Relaxed structures: NiCo2Ge2

Hydrostatic pressure was applied to NiCo2Ge2. The atoms and the lattice relaxed at each pressure.

NiCo2Ge2 (P4/mbm), relaxed in PBEsol (Quantum ESPRESSO):
{"group": "P4/mbm", "cell": {"a": 6.63, "c": 2.685}, "sites": [["Co", "4g", 0.1402, 0.6402, 0], ["Ge", "4h", 0.1579, 0.3421, 0.5], ["Ni", "2b", 0, 0, 0.5]]}

NiCo2Ge2 (P4/mbm), relaxed in SG4 (VASP):
{"group": "P4/mbm", "cell": {"a": 6.64, "c": 2.688}, "sites": [["Co", "4g", 0.1403, 0.6403, 0], ["Ge", "4h", 0.1578, 0.3422, 0.5], ["Ni", "2b", 0, 0, 0.5]]}

NiCo2Ge2 (P4/mbm), at 5 GPa, relaxed in r2SCAN (VASP):
{"group": "P4/mbm", "cell": {"a": 6.607, "c": 2.668}, "sites": [["Co", "4g", 0.1403, 0.6403, 0], ["Ge", "4h", 0.1578, 0.3422, 0.5], ["Ni", "2b", 0, 0, 0.5]]}

NiCo2Ge2 (P4/mbm), at 5 GPa, relaxed in PBEsol (Quantum ESPRESSO):
{"group": "P4/mbm", "cell": {"a": 6.578, "c": 2.664}, "sites": [["Co", "4g", 0.1406, 0.6406, 0], ["Ge", "4h", 0.1577, 0.3423, 0.5], ["Ni", "2b", 0, 0, 0.5]]}

NiCo2Ge2 (P4/mbm), at 5 GPa, relaxed in SG4 (VASP):
{"group": "P4/mbm", "cell": {"a": 6.588, "c": 2.667}, "sites": [["Co", "4g", 0.1407, 0.6407, 0], ["Ge", "4h", 0.1575, 0.3425, 0.5], ["Ni", "2b", 0, 0, 0.5]]}

NiCo2Ge2 (P4/mbm), at 10 GPa, relaxed in r2SCAN (VASP):
{"group": "P4/mbm", "cell": {"a": 6.558, "c": 2.649}, "sites": [["Co", "4g", 0.1406, 0.6406, 0], ["Ge", "4h", 0.1576, 0.3424, 0.5], ["Ni", "2b", 0, 0, 0.5]]}

NiCo2Ge2 (P4/mbm), at 10 GPa, relaxed in PBEsol (Quantum ESPRESSO):
{"group": "P4/mbm", "cell": {"a": 6.532, "c": 2.645}, "sites": [["Co", "4g", 0.1409, 0.6409, 0], ["Ge", "4h", 0.1575, 0.3425, 0.5], ["Ni", "2b", 0, 0, 0.5]]}

NiCo2Ge2 (P4/mbm), at 10 GPa, relaxed in SG4 (VASP):
{"group": "P4/mbm", "cell": {"a": 6.541, "c": 2.649}, "sites": [["Co", "4g", 0.141, 0.641, 0], ["Ge", "4h", 0.1573, 0.3427, 0.5], ["Ni", "2b", 0, 0, 0.5]]}

NiCo2Ge2 (P4/mbm), at 20 GPa, relaxed in r2SCAN (VASP):
{"group": "P4/mbm", "cell": {"a": 6.474, "c": 2.618}, "sites": [["Co", "4g", 0.1413, 0.6413, 0], ["Ge", "4h", 0.157, 0.343, 0.5], ["Ni", "2b", 0, 0, 0.5]]}

NiCo2Ge2 (P4/mbm), at 20 GPa, relaxed in PBEsol (Quantum ESPRESSO):
{"group": "P4/mbm", "cell": {"a": 6.45, "c": 2.614}, "sites": [["Co", "4g", 0.1415, 0.6415, 0], ["Ge", "4h", 0.157, 0.343, 0.5], ["Ni", "2b", 0, 0, 0.5]]}

NiCo2Ge2 (P4/mbm), at 20 GPa, relaxed in SG4 (VASP):
{"group": "P4/mbm", "cell": {"a": 6.459, "c": 2.617}, "sites": [["Co", "4g", 0.1416, 0.6416, 0], ["Ge", "4h", 0.1568, 0.3432, 0.5], ["Ni", "2b", 0, 0, 0.5]]}
